Relaxed structures: HgZn3Te4

The amount of Al in HgZn3Te4 was varied, by putting it in place of one Zn atom (site 1 of 3) in cells of 32 and 16 atoms. In each cell the atoms and the lattice relaxed.

HgZn3Te4 (P3m1), relaxed in PBE (SIESTA):
{"group": "P3m1", "cell": {"a": 4.499, "c": 14.799}, "sites": [["Hg", "1a", 0, 0, 0.7537], ["Te", "1a", 0, 0, 0.4334], ["Te", "1a", 0, 0, 0.9479], ["Te", "1c", "2/3", "1/3", 0.1909], ["Te", "1c", "2/3", "1/3", 0.6754], ["Zn", "1a", 0, 0, 0.2498], ["Zn", "1c", "2/3", "1/3", 0.0073], ["Zn", "1c", "2/3", "1/3", 0.4915]]}

Al substituting for Zn (site 1 of 3) in HgZn3Te4 (P3m1), 8.33% Al, relaxed in r2SCAN (VASP):
{"group": "P3m1", "cell": {"a": 8.807, "c": 14.561}, "sites": [["Al", "1a", 0, 0, 0.0084], ["Hg", "1c", "2/3", "1/3", 0.7524], ["Hg", "3d", 0.1658, 0.3316, 0.752], ["Te", "1a", 0, 0, 0.1912], ["Te", "1a", 0, 0, 0.671], ["Te", "1c", "2/3", "1/3", 0.4338], ["Te", "1c", "2/3", "1/3", 0.9473], ["Te", "3d", 0.1669, 0.3338, 0.4321], ["Te", "3d", 0.1669, 0.3339, 0.95], ["Te", "3d", 0.5002, 0.0004, 0.6731], ["Te", "3d", 0.501, 0.002, 0.1916], ["Zn", "1a", 0, 0, 0.4897], ["Zn", "1c", "2/3", "1/3", 0.253], ["Zn", "3d", 0.1691, 0.3381, 0.2504], ["Zn", "3d", 0.5, 0, 0.4914], ["Zn", "3d", 0.5034, 0.0067, 0.0103]]}

Al substituting for Zn (site 1 of 3) in HgZn3Te4 (P3m1), 8.33% Al, relaxed in PBEsol (VASP):
{"group": "P3m1", "cell": {"a": 8.77, "c": 14.357}, "sites": [["Al", "1a", 0, 0, 0.0062], ["Hg", "1c", "2/3", "1/3", 0.7528], ["Hg", "3d", 0.1664, 0.3327, 0.7515], ["Te", "1a", 0, 0, 0.1918], ["Te", "1a", 0, 0, 0.673], ["Te", "1c", "2/3", "1/3", 0.4351], ["Te", "1c", "2/3", "1/3", 0.948], ["Te", "3d", 0.1666, 0.3332, 0.4332], ["Te", "3d", 0.1683, 0.3366, 0.9493], ["Te", "3d", 0.5003, 0.0007, 0.6739], ["Te", "3d", 0.5008, 0.0016, 0.1927], ["Zn", "1a", 0, 0, 0.4894], ["Zn", "1c", "2/3", "1/3", 0.2524], ["Zn", "3d", 0.0002, 0.5001, 0.49], ["Zn", "3d", 0.1687, 0.3374, 0.2498], ["Zn", "3d", 0.5029, 0.0057, 0.0101]]}

Al substituting for Zn (site 1 of 3) in HgZn3Te4 (P3m1), 8.33% Al, relaxed in PBE (SIESTA):
{"group": "P3m1", "cell": {"a": 9.082, "c": 14.746}, "sites": [["Al", "1a", 0, 0, 0.0057], ["Hg", "1c", "2/3", "1/3", 0.7496], ["Hg", "3d", 0.166, 0.332, 0.7503], ["Te", "1a", 0, 0, 0.1903], ["Te", "1a", 0, 0, 0.6748], ["Te", "1c", "2/3", "1/3", 0.4364], ["Te", "1c", "2/3", "1/3", 0.9468], ["Te", "3d", 0.0007, 0.5004, 0.6758], ["Te", "3d", 0.1665, 0.333, 0.4339], ["Te", "3d", 0.1666, 0.3332, 0.9491], ["Te", "3d", 0.5008, 0.0016, 0.1934], ["Zn", "1a", 0, 0, 0.4888], ["Zn", "1c", "2/3", "1/3", 0.2527], ["Zn", "3d", 0.0006, 0.5003, 0.4895], ["Zn", "3d", 0.1685, 0.3371, 0.2495], ["Zn", "3d", 0.5029, 0.0059, 0.0101]]}

Al substituting for Zn (site 1 of 3) in HgZn3Te4 (P3m1), 16.7% Al, relaxed in r2SCAN (VASP):
16
Lattice="4.4587 0 0 -2.2293 3.8613 0 0 0 28.6698" pbc="T T T"
Al 2.229 1.287 0.095
Te 2.229 1.287 2.749
Zn 0 0 3.562
Te 0 0 6.203
Zn 2.229 1.287 7.031
Te 2.229 1.287 9.669
Hg 0 0 10.791
Te 0 0 13.608
Zn 2.229 1.287 14.413
Te 2.229 1.287 17.084
Zn 0 0 17.898
Te 0 0 20.574
Zn 2.229 1.287 21.368
Te 2.229 1.287 24.048
Hg 0 0 25.092
Te 0 0 28.005

Al substituting for Zn (site 1 of 3) in HgZn3Te4 (P3m1), 16.7% Al, relaxed in PBEsol (VASP):
16
Lattice="4.4283 0 0 -2.2141 3.835 0 0 0 28.3909" pbc="T T T"
Al 2.214 1.278 0.095
Te 2.214 1.278 2.741
Zn 0 0 3.526
Te 0 0 6.151
Zn 2.214 1.278 6.956
Te 2.214 1.278 9.583
Hg 0 0 10.687
Te 0 0 13.483
Zn 2.214 1.278 14.273
Te 2.214 1.278 16.925
Zn 0 0 17.72
Te 0 0 20.376
Zn 2.214 1.278 21.148
Te 2.214 1.278 23.811
Hg 0 0 24.841
Te 0 0 27.712

Al substituting for Zn (site 1 of 3) in HgZn3Te4 (P3m1), 16.7% Al, relaxed in PBE (SIESTA):
16
Lattice="4.5678 0 0 -2.2839 3.9559 0 0 0 29.2" pbc="T T T"
Al 2.284 1.319 0.069
Te 2.284 1.319 2.781
Zn 0 0 3.612
Te 0 0 6.316
Zn 2.284 1.319 7.144
Te 2.284 1.319 9.86
Hg 0 0 10.975
Te 0 0 13.856
Zn 2.284 1.319 14.694
Te 2.284 1.319 17.423
Zn 0 0 18.233
Te 0 0 20.972
Zn 2.284 1.319 21.754
Te 2.284 1.319 24.522
Hg 0 0 25.568
Te 0 0 28.521
